Gd2MnAlO6 (R-3)

This crystal was derived from La2MnFeO6 (R-3; itself made from LaFeO3 by substitution) by replacing Fe by Al, then replacing La by Gd.

How was it computed?
PBE: plane-wave DFT (VASP), gave the structure
PET-OMat-S: machine-learned potential, relaxed for itself

Computing times, on virtual CPUs of a shared server
Method | k-points | One run
PBE (VASP) | 7×7×7 | 6 min on 12 CPUs
r2SCAN (VASP) | 7×7×7 | 16 min on 12 CPUs
PET-OMat-S | n/a | under 1 s on 1 CPU
One run is the wall time to compute the 10-atom cell from scratch, at fixed geometry with those k-points, plus any analysis of its bands, orbitals and charges, which differs between methods.

A machine-learned potential finds that this structure, once disturbed, distorts and gains at least 27 meV per atom. The density of states is a broadened average over interpolated bands, and can be 20% or more from the value at the Fermi level itself. PBE often misses the gap of magnetic compounds like this one. The formation energy's elemental references include antiferromagnetic fcc Mn. PBE: Without U the 4f levels lie too near the Fermi level. The spins were started parallel, and another order may lie lower.

Where are the atoms?
The crystal is trigonal (R-3). Its primitive cell in POSCAR format:
Gd2MnAlO6
1.0
2.7269 1.5744 4.3267
-2.7269 1.5744 4.3267
0 -3.1487 4.3267
O Mn Al Gd
6 1 1 2
Direct
0.325 0.1624 0.7601
0.7601 0.325 0.1624
0.1624 0.7601 0.325
0.675 0.8376 0.2399
0.2399 0.675 0.8376
0.8376 0.2399 0.675
0.5 0.5 0.5
0 0 0
0.2474 0.2474 0.2474
0.7526 0.7526 0.7526

What does the calculation predict?
Property | Method and value
Formation energy (eV/atom) | PBE gives −2.881
Spin moment per atom (μB) | PBE gives 1.80
Volume per atom (Å³) | PBE gives 11.15, PET-OMat-S gives 11.18
Density of states at E_F (states/eV per atom) | PBE gives 0.36

It has no band gap in PBE, and the states at the Fermi level are mainly Mn d and O p.

What is known of its stability?
At 0 K, PET-OMat-S finds it unstable, with imaginary vibration at the zone centre (down to 580i cm⁻¹).